MnRuP (Pnma)

The starting structure is that of MoRuP (Pnma), with Mo replaced by Mn.

VASP relaxed the atoms and the lattice in PBE, with PBE PAW potentials (P, Mn_pv, Ru_pv), a 520 eV cutoff, Gaussian smearing of 0.1 eV and 5×7×4 k-points along the computed cell's own vectors. The spins are collinear and spin–orbit coupling is left out, so no moment has an orbital part. An atom's moment is the part within a sphere round it, so the atoms' moments needn't add up to the cell's. In a test, such moments on V to Ni lay typically 0.2 to 0.4 μB from measured ordered moments. In a test, a search of spin orders like the one below ended with antiparallel spins for three in four known antiferromagnets, and with parallel ones for seven in eight ferromagnets.

Computing times, on virtual CPUs of a shared Intel Xeon server
Method | k-points | Work | Runs | Total CPU time
PBE (VASP) | 5×7×4 | 1 cell of 12 atoms, relaxed | 6 | 2.5 h
A total includes any relaxation, mostly from another method's geometry, and further runs for band edges, spin states, other properties or references, whose cells and meshes can differ.

The PBE formation energy is against the pure elements, each relaxed by the same method, and has no fitted corrections. In a test on known compounds, such values lay typically 0.05 eV per atom from measured enthalpies, and over 0.18 in one case of ten. It doesn't show whether the crystal is stable against other compounds.

Property | Method and value
Net spin moment of the 12-atom cell | PBE gives 13.10 μB
Formation energy | PBE gives −0.482 eV/atom
Volume | PBE gives 13.30 Å³ per atom

In PBE the state given has parallel spins, and no gap or one of under 0.1 eV. Its spins started with sizes of 4 μB on Mn. The crystal was first relaxed from a start with parallel spins, and two other patterns of signs were then tried at that geometry. The first state is the one given. The nearest other had antiparallel spins that cancel, and lay within 1 meV per atom of Mn of it, above or below. So small a difference leaves the true order open. The relaxation kept the symmetry of the atoms and their starting spins. Any distortions of under 0.02 Å were then averaged out.

The crystal is orthorhombic (Pnma). Its 12-atom cell in POSCAR format:
MnRuP
1.0
6.0775 0 0
0 3.7379 0
0 0 7.0265
P Mn Ru
4 4 4
Direct
0.2694 0.25 0.3773
0.7306 0.75 0.6227
0.7694 0.25 0.1227
0.2306 0.75 0.8773
0.9685 0.75 0.3264
0.0315 0.25 0.6736
0.4685 0.75 0.1736
0.5315 0.25 0.8264
0.6561 0.25 0.4342
0.3439 0.75 0.5658
0.1561 0.25 0.0658
0.8439 0.75 0.9342

Spin moments in μB, in the same order of atoms:
PBE: −0.05 −0.05 −0.05 −0.05 3.24 3.24 3.24 3.24 0.05 0.05 0.05 0.05